Relaxed structures: Sc3Zr2TiCo6

Biaxial strain was applied to Sc3Zr2TiCo6 in the (001) plane. Positive strain is tensile. Indices refer to the conventional cell of the ordered crystal (Cmmm). On the tetragonal axes of the simpler crystal in which Zr and Ti aren't told apart, (001) is of the type {001}. The atoms and the rest of the lattice relaxed, so that the only stress is the imposed one.

Sc3Zr2TiCo6 (Cmmm), spin-polarized, relaxed in PBEsol:
{"group": "Cmmm", "cell": {"a": 4.36, "b": 13.102, "c": 6.174}, "sites": [["Co", "4k", 0, 0, 0.2648], ["Co", "8n", 0, 0.3387, 0.2613], ["Sc", "2b", 0, 0.5, 0], ["Sc", "4i", 0, 0.1668, 0], ["Ti", "2c", 0, 0.5, 0.5], ["Zr", "4j", 0, 0.1643, 0.5]]}

Sc3Zr2TiCo6 (Cmmm), -2.4% biaxial strain in the (001) plane, spin-polarized, relaxed in r2SCAN (doubtful):
{"group": "Cmmm", "cell": {"a": 4.329, "b": 12.992, "c": 6.409}, "sites": [["Co", "4l", 0, 0.5, 0.2636], ["Co", "8n", 0, 0.1628, 0.2601], ["Sc", "2a", 0, 0, 0], ["Sc", "4i", 0, 0.333, 0], ["Ti", "2d", 0, 0, 0.5], ["Zr", "4j", 0, 0.3357, 0.5]]}

Sc3Zr2TiCo6 (Cmmm), -2.4% biaxial strain in the (001) plane, spin-polarized, relaxed in PBEsol:
{"group": "Cmmm", "cell": {"a": 4.255, "b": 12.788, "c": 6.344}, "sites": [["Co", "4k", 0, 0, 0.2656], ["Co", "8n", 0, 0.3379, 0.2607], ["Sc", "2b", 0, 0.5, 0], ["Sc", "4i", 0, 0.1666, 0], ["Ti", "2c", 0, 0.5, 0.5], ["Zr", "4j", 0, 0.1642, 0.5]]}

Sc3Zr2TiCo6 (Cmmm), -1.2% biaxial strain in the (001) plane, spin-polarized, relaxed in r2SCAN (doubtful):
{"group": "Cmmm", "cell": {"a": 4.383, "b": 13.152, "c": 6.362}, "sites": [["Co", "4l", 0, 0.5, 0.2638], ["Co", "8n", 0, 0.1627, 0.2605], ["Sc", "2a", 0, 0, 0], ["Sc", "4i", 0, 0.333, 0], ["Ti", "2d", 0, 0, 0.5], ["Zr", "4j", 0, 0.3357, 0.5]]}

Sc3Zr2TiCo6 (Cmmm), -1.2% biaxial strain in the (001) plane, spin-polarized, relaxed in PBEsol:
{"group": "Cmmm", "cell": {"a": 4.308, "b": 12.945, "c": 6.257}, "sites": [["Co", "4k", 0, 0, 0.2652], ["Co", "8n", 0, 0.3382, 0.2611], ["Sc", "2b", 0, 0.5, 0], ["Sc", "4i", 0, 0.1667, 0], ["Ti", "2c", 0, 0.5, 0.5], ["Zr", "4j", 0, 0.1642, 0.5]]}

Sc3Zr2TiCo6 (Cmmm), +1.2% biaxial strain in the (001) plane, spin-polarized, relaxed in r2SCAN (doubtful):
{"group": "Cmmm", "cell": {"a": 4.489, "b": 13.471, "c": 6.274}, "sites": [["Co", "4k", 0, 0, 0.2638], ["Co", "8n", 0, 0.3373, 0.261], ["Sc", "2b", 0, 0.5, 0], ["Sc", "4i", 0, 0.167, 0], ["Ti", "2c", 0, 0.5, 0.5], ["Zr", "4j", 0, 0.1643, 0.5]]}

Sc3Zr2TiCo6 (Cmmm), +1.2% biaxial strain in the (001) plane, spin-polarized, relaxed in PBEsol (doubtful: two programs disagree under PBEsol):
{"group": "Cmmm", "cell": {"a": 4.412, "b": 13.259, "c": 6.097}, "sites": [["Co", "4k", 0, 0, 0.2642], ["Co", "8n", 0, 0.3394, 0.2615], ["Sc", "2b", 0, 0.5, 0], ["Sc", "4i", 0, 0.167, 0], ["Ti", "2c", 0, 0.5, 0.5], ["Zr", "4j", 0, 0.1643, 0.5]]}

Sc3Zr2TiCo6 (Cmmm), +2.4% biaxial strain in the (001) plane, spin-polarized, relaxed in r2SCAN (doubtful):
{"group": "Cmmm", "cell": {"a": 4.542, "b": 13.631, "c": 6.234}, "sites": [["Co", "4k", 0, 0, 0.2636], ["Co", "8n", 0, 0.3374, 0.2611], ["Sc", "2b", 0, 0.5, 0], ["Sc", "4i", 0, 0.1671, 0], ["Ti", "2c", 0, 0.5, 0.5], ["Zr", "4j", 0, 0.1644, 0.5]]}

Sc3Zr2TiCo6 (Cmmm), +2.4% biaxial strain in the (001) plane, spin-polarized, relaxed in PBEsol (doubtful: two programs disagree under PBEsol):
{"group": "Cmmm", "cell": {"a": 4.464, "b": 13.417, "c": 6.052}, "sites": [["Co", "4k", 0, 0, 0.264], ["Co", "8n", 0, 0.3398, 0.2617], ["Sc", "2b", 0, 0.5, 0], ["Sc", "4i", 0, 0.167, 0], ["Ti", "2c", 0, 0.5, 0.5], ["Zr", "4j", 0, 0.1642, 0.5]]}

Sc3Zr2TiCo6 (Cmmm), +2.4% biaxial strain in the (001) plane, other dimensions held, spin-polarized, relaxed in r2SCAN (doubtful):
{"group": "Cmmm", "cell": {"a": 4.542, "b": 13.631, "c": 6.317}, "sites": [["Co", "4k", 0, 0, 0.2646], ["Co", "8n", 0, 0.3374, 0.2619], ["Sc", "2b", 0, 0.5, 0], ["Sc", "4i", 0, 0.167, 0], ["Ti", "2c", 0, 0.5, 0.5], ["Zr", "4j", 0, 0.1644, 0.5]]}

Sc3Zr2TiCo6 (Cmmm), +2.4% biaxial strain in the (001) plane, other dimensions held, spin-polarized, relaxed in PBEsol:
{"group": "Cmmm", "cell": {"a": 4.464, "b": 13.417, "c": 6.174}, "sites": [["Co", "4k", 0, 0, 0.2659], ["Co", "8n", 0, 0.3392, 0.2631], ["Sc", "2b", 0, 0.5, 0], ["Sc", "4i", 0, 0.1668, 0], ["Ti", "2c", 0, 0.5, 0.5], ["Zr", "4j", 0, 0.1641, 0.5]]}
